Relaxed structures: Si3C

Films of Si3C with (11-20) faces were cut to different thicknesses. Each has the bulk's composition, and bare surfaces. The in-plane lattice was held at the bulk's, and all atoms relaxed.

Si3C (P-6m2), relaxed in r2SCAN:
{"group": "P-6m2", "cell": {"a": 3.428, "c": 11.961}, "sites": [["C", "2g", 0, 0, 0.4306], ["Si", "2g", 0, 0, 0.0972], ["Si", "2h", "1/3", "2/3", 0.1827], ["Si", "2h", "1/3", "2/3", 0.3793]]}

Si3C (P-6m2), relaxed in PBEsol:
{"group": "P-6m2", "cell": {"a": 3.388, "c": 12.01}, "sites": [["C", "2g", 0, 0, 0.4317], ["Si", "2g", 0, 0, 0.0962], ["Si", "2h", "1/3", "2/3", 0.1867], ["Si", "2h", "1/3", "2/3", 0.3823]]}

The (11-20) surface of Si3C (P-6m2), 5.1 Å film, relaxed in r2SCAN:
24
Lattice="11.9614 0 0 0 5.9375 0 0 0 16.3967" pbc="T T F"
Si 2.346 0.728 5.988
Si 9.615 0.728 5.988
Si 4.722 1.142 6.599
Si 7.239 1.142 6.599
Si 1.196 2.602 6.679
Si 10.765 2.602 6.679
C 5.302 2.988 6.887
C 6.66 2.988 6.887
C 5.195 0.068 8.198
C 6.766 0.068 8.198
Si 1.222 0.433 8.198
Si 10.739 0.433 8.198
Si 2.105 4.159 8.198
Si 4.482 4.167 8.198
Si 7.479 4.167 8.198
Si 9.856 4.159 8.198
C 5.302 2.988 9.509
C 6.66 2.988 9.509
Si 1.196 2.602 9.718
Si 10.765 2.602 9.718
Si 4.722 1.142 9.798
Si 7.239 1.142 9.798
Si 2.346 0.728 10.409
Si 9.615 0.728 10.409

The (11-20) surface of Si3C (P-6m2), 5.1 Å film, relaxed in PBEsol:
24
Lattice="12.0077 0 0 0 5.8672 0 0 0 16.3967" pbc="T T F"
Si 2.359 0.672 5.995
Si 9.648 0.672 5.995
Si 4.702 1.138 6.621
Si 7.306 1.138 6.621
Si 1.205 2.565 6.688
Si 10.802 2.565 6.688
C 5.322 2.953 6.891
C 6.686 2.953 6.891
C 5.23 0.079 8.198
C 6.778 0.079 8.198
Si 1.218 0.469 8.198
Si 10.79 0.469 8.198
Si 2.126 4.142 8.198
Si 4.503 4.125 8.198
Si 7.505 4.125 8.198
Si 9.881 4.142 8.198
C 5.322 2.953 9.505
C 6.686 2.953 9.505
Si 1.205 2.565 9.709
Si 10.802 2.565 9.709
Si 4.702 1.138 9.775
Si 7.306 1.138 9.775
Si 2.359 0.672 10.402
Si 9.648 0.672 10.402

The (11-20) surface of Si3C (P-6m2), 6.8 Å film, relaxed in r2SCAN:
32
Lattice="11.9614 0 0 0 5.9375 0 0 0 18.0951" pbc="T T F"
Si 2.479 0.67 5.746
Si 9.482 0.67 5.746
Si 1.257 2.461 6.538
Si 10.705 2.461 6.538
Si 4.741 1.158 6.66
Si 7.22 1.158 6.66
C 5.295 2.968 7.073
C 6.666 2.968 7.073
Si 1.206 0.307 7.903
Si 10.756 0.307 7.903
Si 2.072 4.056 8.122
Si 9.889 4.056 8.122
C 5.17 0.077 8.273
C 6.792 0.077 8.273
Si 4.474 4.137 8.305
Si 7.487 4.137 8.305
Si 4.474 1.168 9.79
Si 7.487 1.168 9.79
C 5.17 3.046 9.822
C 6.792 3.046 9.822
Si 2.072 1.088 9.973
Si 9.889 1.088 9.973
Si 1.206 3.276 10.192
Si 10.756 3.276 10.192
C 5.295 5.936 11.022
C 6.666 5.936 11.022
Si 4.741 4.127 11.435
Si 7.22 4.127 11.435
Si 1.257 5.43 11.557
Si 10.705 5.43 11.557
Si 2.479 3.638 12.349
Si 9.482 3.638 12.349

The (11-20) surface of Si3C (P-6m2), 6.8 Å film, relaxed in PBEsol:
32
Lattice="12.0077 0 0 0 5.8672 0 0 0 18.0951" pbc="T T F"
Si 2.494 0.588 5.77
Si 9.514 0.588 5.77
Si 1.262 2.421 6.51
Si 10.746 2.421 6.51
Si 4.749 1.137 6.666
Si 7.259 1.137 6.666
C 5.318 2.937 7.069
C 6.69 2.937 7.069
Si 1.205 0.352 7.95
Si 10.803 0.352 7.95
Si 2.096 4.032 8.08
Si 9.912 4.032 8.08
C 5.206 0.081 8.28
C 6.801 0.081 8.28
Si 4.498 4.097 8.309
Si 7.51 4.097 8.309
Si 4.498 1.164 9.787
Si 7.51 1.164 9.787
C 5.206 3.015 9.815
C 6.801 3.015 9.815
Si 2.096 1.098 10.015
Si 9.912 1.098 10.015
Si 1.205 3.286 10.145
Si 10.803 3.286 10.145
C 5.318 0.003 11.026
C 6.69 0.003 11.026
Si 4.749 4.071 11.429
Si 7.259 4.071 11.429
Si 1.262 5.355 11.585
Si 10.746 5.355 11.585
Si 2.494 3.522 12.325
Si 9.514 3.522 12.325

The (11-20) surface of Si3C (P-6m2), 8.5 Å film, relaxed in r2SCAN:
40
Lattice="11.9614 0 0 0 5.9375 0 0 0 19.7935" pbc="T T F"
Si 2.531 0.591 5.705
Si 9.431 0.591 5.705
Si 1.269 2.391 6.425
Si 10.692 2.391 6.425
Si 4.741 1.117 6.742
Si 7.22 1.117 6.742
C 5.296 2.931 7.118
C 6.665 2.931 7.118
Si 1.204 0.275 7.863
Si 10.757 0.275 7.863
Si 2.109 4.047 7.93
Si 9.852 4.047 7.93
Si 4.481 4.115 8.329
Si 7.48 4.115 8.329
C 5.162 0.061 8.375
C 6.799 0.061 8.375
Si 2.065 1.111 9.897
Si 4.483 1.095 9.897
Si 7.479 1.095 9.897
Si 9.896 1.111 9.897
C 5.151 3.074 9.897
C 6.81 3.074 9.897
Si 1.179 3.248 9.897
Si 10.782 3.248 9.897
C 5.162 0.061 11.418
C 6.799 0.061 11.418
Si 4.481 4.115 11.464
Si 7.48 4.115 11.464
Si 1.204 0.275 11.931
Si 10.757 0.275 11.931
Si 2.109 4.047 11.863
Si 9.852 4.047 11.863
C 5.296 2.931 12.676
C 6.665 2.931 12.676
Si 4.741 1.117 13.051
Si 7.22 1.117 13.051
Si 1.269 2.391 13.369
Si 10.692 2.391 13.369
Si 2.531 0.591 14.088
Si 9.431 0.591 14.088

The (11-20) surface of Si3C (P-6m2), 8.5 Å film, relaxed in PBEsol:
40
Lattice="12.0077 0 0 0 5.8672 0 0 0 19.7935" pbc="T T F"
Si 2.545 0.507 5.73
Si 9.463 0.507 5.73
Si 1.274 2.351 6.406
Si 10.734 2.351 6.406
Si 4.748 1.09 6.752
Si 7.26 1.09 6.752
C 5.318 2.896 7.116
C 6.689 2.896 7.116
Si 1.203 0.312 7.889
Si 10.805 0.312 7.889
Si 2.131 4.013 7.909
Si 9.877 4.013 7.909
Si 4.504 4.069 8.337
Si 7.504 4.069 8.337
C 5.2 0.061 8.383
C 6.808 0.061 8.383
Si 2.102 1.13 9.897
Si 4.516 1.096 9.897
Si 7.492 1.096 9.897
Si 9.906 1.13 9.897
C 5.19 3.03 9.897
C 6.818 3.03 9.897
Si 1.184 3.262 9.897
Si 10.824 3.262 9.897
C 5.2 0.061 11.41
C 6.808 0.061 11.41
Si 4.504 4.069 11.456
Si 7.504 4.069 11.456
Si 1.203 0.312 11.904
Si 10.805 0.312 11.904
Si 2.131 4.013 11.884
Si 9.877 4.013 11.884
C 5.318 2.896 12.677
C 6.689 2.896 12.677
Si 4.748 1.09 13.041
Si 7.26 1.09 13.041
Si 1.274 2.351 13.388
Si 10.734 2.351 13.388
Si 2.545 0.507 14.063
Si 9.463 0.507 14.063
